Relaxed structures: Zr2N

The crystal structure of Zr2N was changed from P42/mnm to P-3m1, I41/amd or Pnnm. The composition was held, and the atoms and the lattice relaxed within each structure's symmetry.

Zr2N (P42/mnm), relaxed in LAK (VASP):
{"group": "P4_2/mnm", "cell": {"a": 5.472, "c": 3.34}, "sites": [["N", "2a", 0, 0, 0], ["Zr", "4f", 0.2033, 0.7967, 0.5]]}

Zr2N (P42/mnm), relaxed in MS-PBEl (VASP):
{"group": "P4_2/mnm", "cell": {"a": 5.417, "c": 3.304}, "sites": [["N", "2a", 0, 0, 0], ["Zr", "4f", 0.2037, 0.7963, 0.5]]}

Zr2N (P42/mnm), relaxed in rev-vdW-DF2 (CP2K):
{"group": "P4_2/mnm", "cell": {"a": 5.402, "c": 3.293}, "sites": [["N", "2a", 0, 0, 0], ["Zr", "4f", 0.2041, 0.7959, 0.5]]}

Zr2N (P-3m1), relaxed in PBEsol (our DFT code):
{"group": "P-3m1", "cell": {"a": 3.256, "c": 5.215}, "sites": [["N", "1a", 0, 0, 0], ["Zr", "2d", "1/3", "2/3", 0.2399]]}

Zr2N (P-3m1), relaxed in LAK (VASP):
{"group": "P-3m1", "cell": {"a": 3.325, "c": 5.316}, "sites": [["N", "1a", 0, 0, 0], ["Zr", "2d", "1/3", "2/3", 0.2408]]}

Zr2N (P-3m1), relaxed in MS-PBEl (VASP):
{"group": "P-3m1", "cell": {"a": 3.29, "c": 5.258}, "sites": [["N", "1a", 0, 0, 0], ["Zr", "2d", "1/3", "2/3", 0.2402]]}

Zr2N (P-3m1), relaxed in rev-vdW-DF2 (CP2K):
{"group": "P-3m1", "cell": {"a": 3.27, "c": 5.247}, "sites": [["N", "1a", 0, 0, 0], ["Zr", "2d", "1/3", "2/3", 0.2424]]}

Zr2N (I41/amd), relaxed in PBEsol (our DFT code):
{"group": "I4_1/amd", "origin": 2, "cell": {"a": 4.492, "c": 9.519}, "sites": [["N", "4b", 0, 0.25, 0.375], ["Zr", "8e", 0, 0.25, 0.1422]]}

Zr2N (I41/amd), relaxed in LAK (VASP):
{"group": "I4_1/amd", "origin": 2, "cell": {"a": 4.567, "c": 9.748}, "sites": [["N", "4b", 0, 0.25, 0.375], ["Zr", "8e", 0, 0.25, 0.1426]]}

Zr2N (I41/amd), relaxed in MS-PBEl (VASP):
{"group": "I4_1/amd", "origin": 2, "cell": {"a": 4.532, "c": 9.602}, "sites": [["N", "4b", 0, 0.25, 0.375], ["Zr", "8e", 0, 0.25, 0.1422]]}

Zr2N (I41/amd), relaxed in rev-vdW-DF2 (CP2K):
{"group": "I4_1/amd", "origin": 2, "cell": {"a": 4.519, "c": 9.564}, "sites": [["N", "4b", 0, 0.25, 0.375], ["Zr", "8e", 0, 0.25, 0.1415]]}

Zr2N (Pnnm), relaxed in LAK (VASP):
{"group": "Pnnm", "cell": {"a": 5.458, "b": 5.487, "c": 3.34}, "sites": [["N", "2a", 0, 0, 0], ["Zr", "4g", 0.2061, 0.7995, 0.5]]}

Zr2N (Pnnm), relaxed in MS-PBEl (VASP):
{"group": "Pnnm", "cell": {"a": 5.411, "b": 5.424, "c": 3.304}, "sites": [["N", "2a", 0, 0, 0], ["Zr", "4g", 0.205, 0.7977, 0.5]]}

Zr2N (Pnnm), relaxed in rev-vdW-DF2 (CP2K):
{"group": "Pnnm", "cell": {"a": 5.389, "b": 5.415, "c": 3.292}, "sites": [["N", "2a", 0, 0, 0], ["Zr", "4g", 0.2067, 0.7985, 0.5]]}
